Relaxed structures: SiS2

In SiS2, a fraction x of the S atoms was replaced by Te. Every composition used one cell of 12 atoms with 8 of these sites, and the atoms and the lattice relaxed.

SiS2 (C2/c), relaxed in r2SCAN+D3(BJ) (VASP):
{"group": "C2/c", "cell": {"a": 7.779, "b": 9.575, "c": 5.489, "beta": 134.87}, "sites": [["S", "8f", 0.25, 0.1319, 0.7119], ["Si", "4e", 0, 0.25, 0.25]]}

SiS2 (C2/c), relaxed in rev-vdW-DF2 (VASP):
{"group": "C2/c", "cell": {"a": 7.812, "b": 9.462, "c": 5.484, "beta": 134.58}, "sites": [["S", "8f", 0.25, 0.1301, 0.715], ["Si", "4e", 0, 0.25, 0.25]]}

SiS2 (C2/c), relaxed in BEEF-vdW (VASP):
{"group": "C2/c", "cell": {"a": 7.991, "b": 10.423, "c": 5.573, "beta": 134.18}, "sites": [["S", "8f", 0.2013, 0.1103, 0.2012], ["Si", "4e", 0, 0, 0.25]]}

SiS2 (C2/c), relaxed in PBEsol+D3 (SIESTA):
{"group": "C2/c", "cell": {"a": 7.721, "b": 9.247, "c": 5.372, "beta": 134.04}, "sites": [["S", "8f", 0.2498, 0.1273, 0.7232], ["Si", "4e", 0, 0.25, 0.25]]}

Si4TeS7 (P1), relaxed in r2SCAN+D3(BJ) (VASP):
12
Lattice="2.7701 -5.0174 -2.8679 -2.8465 -5.0132 2.7875 -5.5157 -0.0891 -5.5605" pbc="T T T"
Si -2.773 -5.092 -7.092
S -3.88 -6.14 -5.591
S -4.465 -1.333 -5.572
Si -2.753 -5.006 -4.162
Te -4.179 -8.654 -2.888
S -1.589 -6.134 -2.765
S -4.009 -3.971 -2.774
Si -2.829 -5.085 -1.393
S -1.313 -8.972 -0.163
S -3.968 -6.293 -0.052
S -1.739 -3.936 0.026
Si -2.902 -5.115 1.367

Si4TeS7 (P1), relaxed in rev-vdW-DF2 (VASP):
12
Lattice="2.7739 -4.9521 -2.9109 -2.8433 -4.9354 2.8143 -5.4762 -0.093 -5.5894" pbc="T T T"
Si -2.738 -5.033 -7.149
S -3.87 -6.079 -5.635
S -4.419 -1.354 -5.593
Si -2.727 -4.931 -4.2
Te -4.117 -8.507 -2.911
S -1.546 -6.058 -2.783
S -4.002 -3.893 -2.8
Si -2.81 -5.01 -1.403
S -1.316 -8.823 -0.187
S -3.967 -6.229 -0.057
S -1.711 -3.858 0.034
Si -2.894 -5.045 1.383

Si4TeS7 (P1), relaxed in HSE06+D3(BJ) (VASP):
12
Lattice="2.668 -4.9387 -2.8448 -2.7312 -4.9321 2.7708 -5.315 -0.0786 -5.5342" pbc="T T T"
Si -2.675 -5.007 -7.047
S -3.778 -6.06 -5.558
S -4.268 -1.32 -5.545
Si -2.655 -4.924 -4.141
Te -3.979 -8.492 -2.871
S -1.481 -6.038 -2.754
S -3.902 -3.892 -2.757
Si -2.72 -4.999 -1.386
S -1.281 -8.803 -0.153
S -3.846 -6.21 -0.05
S -1.631 -3.852 0.023
Si -2.783 -5.031 1.36

SiTeS (C2), relaxed in r2SCAN+D3(BJ) (VASP):
{"group": "C2", "cell": {"a": 8.369, "b": 10.414, "c": 5.885, "beta": 134.67}, "sites": [["S", "4c", 0.1777, 0.1162, 0.4277], ["Si", "2a", 0, 0.0056, 0], ["Si", "2b", 0, 0.0056, 0.5], ["Te", "4c", 0.2439, 0.3781, 0.994]]}

SiTeS (C2), relaxed in rev-vdW-DF2 (VASP):
{"group": "C2", "cell": {"a": 8.358, "b": 10.263, "c": 5.899, "beta": 134.89}, "sites": [["S", "4c", 0.25, 0.3688, 0.4335], ["Si", "2a", 0, 0.2559, 0], ["Si", "2b", 0, 0.7559, 0.5], ["Te", "4c", 0.25, 0.6253, 0.0119]]}

SiTeS (C2), relaxed in BEEF-vdW (VASP):
{"group": "C2", "cell": {"a": 8.768, "b": 11.074, "c": 5.976, "beta": 132.92}, "sites": [["S", "4c", 0.1603, 0.889, 0.4102], ["Si", "2a", 0, 0.9954, 0], ["Si", "2b", 0, 0.9954, 0.5], ["Te", "4c", 0.2398, 0.1157, 0.9896]]}

SiTeS (C2), relaxed in HSE06+D3(BJ) (VASP):
{"group": "C2", "cell": {"a": 8.102, "b": 10.252, "c": 5.636, "beta": 134.07}, "sites": [["S", "4c", 0.25, 0.3681, 0.4396], ["Si", "2a", 0, 0.2565, 0], ["Si", "2b", 0, 0.7565, 0.5], ["Te", "4c", 0.25, 0.6254, 0.0155]]}

Si2Te3S (P1), relaxed in r2SCAN+D3(BJ) (VASP):
12
Lattice="3.0954 -5.0539 -2.8122 -2.9454 -5.1127 3.0538 -6.6324 0.2715 -6.4739" pbc="T T T"
Si -3.426 -4.838 -7.806
Te -4.704 -6.282 -6.185
Si -3.271 -4.944 -4.599
S -8.367 -5.896 -3.497
Te -4.819 -8.738 -3.178
S -2.031 -6.003 -3.194
Te -1.463 -1.334 -3.069
Te -4.734 -3.663 -3.021
Te 1.603 -3.77 -2.717
Si -3.13 -5.004 -1.636
Te -1.577 -3.79 -0.062
Si -2.975 -5.109 1.571

Si2Te3S (P1), relaxed in rev-vdW-DF2 (VASP):
12
Lattice="3.0618 -4.8738 -2.817 -2.9574 -4.9569 3.0581 -6.6573 0.2306 -6.5355" pbc="T T T"
Si -3.474 -4.692 -7.86
Te -4.805 -6.126 -6.229
Si -3.305 -4.805 -4.643
S -8.377 -5.79 -3.553
Te -4.835 -8.438 -3.227
S -2.039 -5.863 -3.223
Te -4.796 -3.519 -3.054
Te -1.528 -1.326 -3.082
Te 1.542 -3.593 -2.724
Si -3.155 -4.849 -1.655
Te -1.558 -3.638 -0.08
Si -2.986 -4.962 1.562

Si2Te3S (P1), relaxed in HSE06+D3(BJ) (VASP):
12
Lattice="2.9616 -4.7833 -2.7945 -2.8811 -4.8616 3.0059 -6.3871 0.199 -6.3744" pbc="T T T"
Si -3.31 -4.634 -7.706
Te -4.645 -6.022 -6.11
Si -3.167 -4.736 -4.547
S -8.035 -5.718 -3.434
Te -4.656 -8.278 -3.146
S -1.92 -5.778 -3.147
Te -4.648 -3.473 -3.001
Te -1.491 -1.299 -3.028
Te 1.467 -3.533 -2.714
Si -3.038 -4.772 -1.619
Te -1.502 -3.555 -0.064
Si -2.895 -4.875 1.54

SiTe2 (C2/c), relaxed in r2SCAN+D3(BJ) (VASP):
{"group": "C2/c", "cell": {"a": 9.337, "b": 9.547, "c": 6.436, "beta": 133.49}, "sites": [["Si", "4e", 0, 0, 0.25], ["Te", "8f", 0.2186, 0.1318, 0.7183]]}

SiTe2 (C2/c), relaxed in rev-vdW-DF2 (VASP):
{"group": "C2/c", "cell": {"a": 9.275, "b": 9.333, "c": 6.434, "beta": 133.81}, "sites": [["Si", "4e", 0, 0.0001, 0.25], ["Te", "8f", 0.227, 0.1364, 0.7267]]}

SiTe2 (C2/c), relaxed in PBEsol+D3 (SIESTA):
{"group": "C2/c", "cell": {"a": 9.098, "b": 9.207, "c": 6.353, "beta": 134.2}, "sites": [["Si", "4e", 0, 0.0001, 0.25], ["Te", "8f", 0.2364, 0.1379, 0.7362]]}
